Computed properties of IrCo2Al (Immm)

The starting structure is that of IrCo (R-3m), with half of the Ir replaced by Al in one ordered arrangement.

How was it computed?
The geometry is from PBEsol (GPAW, 650 eV cutoff) under symmetry constraints. Values from the machine-learned potential PET-OMat-S follow a separate relaxation.

Computing times, on virtual CPUs of a shared server
Method | k-points | One run
PBEsol (GPAW) | 14×14×14 | 4.2 min on 8 CPUs
PET-OMat-S | n/a | under 1 s on 1 CPU
One run is the wall time to compute the 4-atom cell from scratch, at fixed geometry with those k-points, plus any analysis of its bands, orbitals and charges, which differs between methods.

The density of states is a broadened average over interpolated bands, and can be 20% or more from the value at the Fermi level itself. The Fermi velocity is from interpolated bands, which at times puts it 10 to 20% too low. Bulk IrCo2Al was computed with parallel spins. At its relaxed geometry under PBEsol, the lower of two antiparallel starts ends about 65 meV per magnetic atom higher, and no other order was tried.

Where are the atoms?
The crystal is orthorhombic, Immm (No. 71), with a = 2.832 Å, b = 4.106 Å, c = 8.359 Å. Its sites are Al 2d (0, 1/2, 0); Co 4i (0, 0, 0.258); Ir 2b (1/2, 0, 0).

What is known of its stability?
At 0 K, PET-OMat-S finds no imaginary vibration in a supercell of 64 atoms.

What does the calculation predict?
Formation energy (eV/atom): PBEsol gives −0.233, PET-OMat-S gives −0.279
Spin moment per atom (μB): PBEsol gives 0.85
Volume per atom (Å³): PBEsol gives 12.15, PET-OMat-S gives 12.57
Bulk modulus (GPa): PET-OMat-S gives 190
Density of states at E_F (states/eV per atom): PBEsol gives 1.03
Mean Fermi velocity (10⁵ m/s): PBEsol gives 2.3

It has no band gap in PBEsol, and the states at the Fermi level are mainly Co d.